Computed properties of Cu7AgIn (Imm2)

This crystal was built from Au8In (C2/m) by replacing 87.5% of the Au by Cu in an ordered pattern, then replacing Au by Ag.

Structure relaxed by r2SCAN in the program VASP. Relaxed separately: the machine-learned potential MACE-MPA-0.

Computing times, on virtual CPUs of a shared Intel Xeon server
Method | k-points | One run
r2SCAN (VASP) | 9×9×9 | not given
r2SCAN (GPAW) | 9×9×9 | 8 min on 8 CPUs
TM (VASP) | 9×9×9 | not given
MACE-MPA-0 | n/a | under 1 s on 1 CPU
One run is the wall time to compute the 9-atom cell from scratch, at fixed geometry with those k-points, plus any analysis of its bands, orbitals and charges, which differs between methods.

The density of states is a broadened average over interpolated bands, and can be 20% or more from the value at the Fermi level itself.

The crystal is orthorhombic (Imm2). Its primitive cell in fractional coordinates:
a, b, c = 6.004, 6.004, 3.636 Å; α, β, γ = 107.63°, 107.63°, 84.75°
In 0.9968 0.0032 0
Cu 0.6643 0.3357 0
Cu 0.3419 0.3275 0.3347
Cu 0.6725 0.6581 0.6653
Cu 0.9933 0.3451 0.6692
Cu 0.9833 0.6454 0.3144
Cu 0.6549 0.0067 0.3308
Cu 0.3546 0.0167 0.6856
Ag 0.3384 0.6616 0

Formation energy (eV/atom): r2SCAN gives 0.049, MACE-MPA-0 gives 0.046
Volume per atom (Å³): r2SCAN gives 13.23, MACE-MPA-0 gives 13.78
Bulk modulus (GPa): MACE-MPA-0 gives 112
Density of states at E_F (states/eV per atom): r2SCAN gives 0.29

It has no band gap in r2SCAN.

At 0 K, MACE-MPA-0 finds no imaginary vibration in a supercell of 72 atoms. In r2SCAN it is unstable against its elements.